Relaxed structures: Al6PAs5

In Al6PAs5, every Al atom was replaced by Ga or In. Each began in the structure of Al6PAs5, and the atoms and the lattice relaxed within its symmetry.

Al6PAs5 (C222), relaxed in PBEsol (our DFT code):
{"group": "C222", "cell": {"a": 5.64, "b": 16.916, "c": 5.64}, "sites": [["Al", "4k", 0.25, 0.25, 0.2472], ["Al", "8l", 0.2453, 0.4186, 0.7443], ["As", "2a", 0, 0, 0], ["As", "4g", 0, 0.3349, 0], ["As", "4h", 0, 0.1662, 0.5], ["P", "2c", 0, 0.5, 0.5]]}

Al6PAs5 (C222), relaxed in LDA (VASP):
{"group": "C222", "cell": {"a": 5.611, "b": 16.829, "c": 5.611}, "sites": [["Al", "4k", 0.25, 0.25, 0.2472], ["Al", "8l", 0.2453, 0.4186, 0.7443], ["As", "2a", 0, 0, 0], ["As", "4g", 0, 0.3349, 0], ["As", "4h", 0, 0.1662, 0.5], ["P", "2c", 0, 0.5, 0.5]]}

Al6PAs5 (C222), relaxed in r2SCAN+D3(BJ)-ATM (our DFT code):
{"group": "C222", "cell": {"a": 5.624, "b": 16.87, "c": 5.624}, "sites": [["Al", "4k", 0.25, 0.25, 0.2475], ["Al", "8l", 0.2455, 0.4185, 0.7447], ["As", "2a", 0, 0, 0], ["As", "4g", 0, 0.3347, 0], ["As", "4h", 0, 0.1662, 0.5], ["P", "2c", 0, 0.5, 0.5]]}

Ga6PAs5 (C222), relaxed in PBEsol (our DFT code):
{"group": "C222", "cell": {"a": 5.622, "b": 16.861, "c": 5.622}, "sites": [["As", "2a", 0, 0, 0], ["As", "4g", 0, 0.335, 0], ["As", "4h", 0, 0.1663, 0.5], ["Ga", "4k", 0.25, 0.25, 0.2467], ["Ga", "8l", 0.245, 0.4187, 0.7438], ["P", "2c", 0, 0.5, 0.5]]}

Ga6PAs5 (C222), relaxed in r2SCAN+D3(BJ)-ATM (our DFT code):
{"group": "C222", "cell": {"a": 5.609, "b": 16.824, "c": 5.609}, "sites": [["As", "2a", 0, 0, 0], ["As", "4g", 0, 0.3348, 0], ["As", "4h", 0, 0.1663, 0.5], ["Ga", "4k", 0.25, 0.25, 0.247], ["Ga", "8l", 0.2451, 0.4186, 0.7441], ["P", "2c", 0, 0.5, 0.5]]}

Ga6PAs5 (C222), relaxed in LDA (CP2K):
{"group": "C222", "cell": {"a": 5.585, "b": 16.749, "c": 5.585}, "sites": [["As", "2a", 0, 0, 0], ["As", "4g", 0, 0.3349, 0], ["As", "4h", 0, 0.1663, 0.5], ["Ga", "4k", 0.25, 0.25, 0.2467], ["Ga", "8l", 0.2449, 0.4187, 0.7438], ["P", "2c", 0, 0.5, 0.5]]}

In6PAs5 (C222), relaxed in r2SCAN+D3(BJ)-ATM (our DFT code):
{"group": "C222", "cell": {"a": 6.051, "b": 18.149, "c": 6.052}, "sites": [["As", "2a", 0, 0, 0], ["As", "4g", 0, 0.3348, 0], ["As", "4h", 0, 0.1663, 0.5], ["In", "4k", 0.25, 0.25, 0.2472], ["In", "8l", 0.2458, 0.4185, 0.7446], ["P", "2c", 0, 0.5, 0.5]]}

Ga6PAs5 (C222), held on the lattice of Al6PAs5, relaxed in r2SCAN (our DFT code):
{"group": "C222", "cell": {"a": 5.644, "b": 16.929, "c": 5.644}, "sites": [["As", "2a", 0, 0, 0], ["As", "4g", 0, 0.3348, 0], ["As", "4h", 0, 0.1662, 0.5], ["Ga", "4k", 0.25, 0.25, 0.247], ["Ga", "8l", 0.2451, 0.4186, 0.7442], ["P", "2c", 0, 0.5, 0.5]]}

Ga6PAs5 (C222), held on the lattice of Al6PAs5, relaxed in PBEsol (our DFT code):
{"group": "C222", "cell": {"a": 5.64, "b": 16.916, "c": 5.64}, "sites": [["As", "2a", 0, 0, 0], ["As", "4g", 0, 0.3349, 0], ["As", "4h", 0, 0.1663, 0.5], ["Ga", "4k", 0.25, 0.25, 0.2467], ["Ga", "8l", 0.245, 0.4187, 0.7439], ["P", "2c", 0, 0.5, 0.5]]}

Ga6PAs5 (C222), held on the lattice of Al6PAs5, relaxed in r2SCAN+D3(BJ)-ATM (our DFT code):
{"group": "C222", "cell": {"a": 5.624, "b": 16.87, "c": 5.624}, "sites": [["As", "2a", 0, 0, 0], ["As", "4g", 0, 0.3348, 0], ["As", "4h", 0, 0.1663, 0.5], ["Ga", "4k", 0.25, 0.25, 0.247], ["Ga", "8l", 0.2451, 0.4186, 0.7441], ["P", "2c", 0, 0.5, 0.5]]}

Ga6PAs5 (C222), held on the lattice of Al6PAs5, relaxed in LDA (CP2K):
{"group": "C222", "cell": {"a": 5.597, "b": 16.787, "c": 5.597}, "sites": [["As", "2a", 0, 0, 0], ["As", "4g", 0, 0.3349, 0], ["As", "4h", 0, 0.1663, 0.5], ["Ga", "4k", 0.25, 0.25, 0.2467], ["Ga", "8l", 0.2449, 0.4187, 0.7438], ["P", "2c", 0, 0.5, 0.5]]}
